Hexagonal Ta7Fe3B8 from first principles

The starting structure is Crystallography Open Database 7039298.

Method
VASP relaxed the atoms and the lattice in PBE, with PBE PAW potentials (B, Fe_pv, Ta_pv), a 520 eV cutoff, Gaussian smearing of 0.1 eV and 4×4×8 k-points along the computed cell's own vectors. The spins are collinear and spin–orbit coupling is left out, so no moment has an orbital part. An atom's moment is the part within a sphere round it, so the atoms' moments needn't add up to the cell's. In a test, such moments on V to Ni lay typically 0.2 to 0.4 μB from measured ordered moments. In a test, a search of spin orders like the one below ended with antiparallel spins for three in four known antiferromagnets, and with parallel ones for seven in eight ferromagnets.

Computing times, on virtual CPUs of a shared server
Method | k-points | Work | Runs | Total CPU time
PBE (VASP) | 4×4×8 | 1 cell of 18 atoms, relaxed | 6 | 89 min
A total includes any relaxation, mostly from another method's geometry, and further runs for band edges, spin states, other properties or references, whose cells and meshes can differ.

The PBE formation energy is against the pure elements, each relaxed by the same method, and has no fitted corrections. In a test on known compounds, such values lay typically 0.05 eV per atom from measured enthalpies, and over 0.18 in one case of ten. It doesn't show whether the crystal is stable against other compounds.

Structure
The crystal is hexagonal (P6/mmm). Its 18-atom cell in extended XYZ format, in Å:
18
Lattice="8.3015 0 0 -4.1508 7.1893 0 0 0 3.3059" pbc="T T T"
B 0 4.793 1.653
B 4.151 2.396 1.653
B 1.825 0 1.653
B 0.913 1.581 1.653
B -0.913 1.581 1.653
B 6.476 0 1.653
B 3.238 5.609 1.653
B -3.238 5.609 1.653
Fe 4.151 0 1.653
Fe 2.075 3.595 1.653
Fe -2.075 3.595 1.653
Ta 0 0 0
Ta 0 3.053 0
Ta 5.657 1.527 0
Ta 1.507 5.663 0
Ta 4.151 4.136 0
Ta -1.507 5.663 0
Ta 2.644 1.527 0

Spin moments in μB, in the same order of atoms:
PBE: 0.00 0.00 −0.01 −0.01 0.01 −0.01 −0.01 0.01 1.67 1.67 −1.76 0.01 0.01 0.01 0.00 0.01 0.01 0.00

Results
Property | Method and value
Net spin moment of the 18-atom cell | PBE gives 1.61 μB
Formation energy | PBE gives −0.707 eV/atom
Volume | PBE gives 10.96 Å³ per atom

In PBE the state given has antiparallel spins that don't cancel, and no gap or one of under 0.1 eV. Its spins started with sizes of 3 μB on Fe. The crystal was first relaxed from a start with parallel spins, and one other pattern of signs was then tried at that geometry. That lay 23 meV per atom of Fe below the first state, so it was relaxed in its turn and is the one given. The first had parallel spins, with a net moment of 5.32 μB for this cell. An order that wasn't tried may lie lower. The relaxation kept the symmetry of the atoms and their starting spins. Any distortions of under 0.02 Å were then averaged out.

Experiment
The measured lattice constant a is 8.2788 Å (Zheng et al., 2016; one of 2 reports), while PBE gives 8.302 Å. The measured lattice constant c is 3.2934 Å (Zheng et al., 2016; one of 2 reports), while PBE gives 3.306 Å.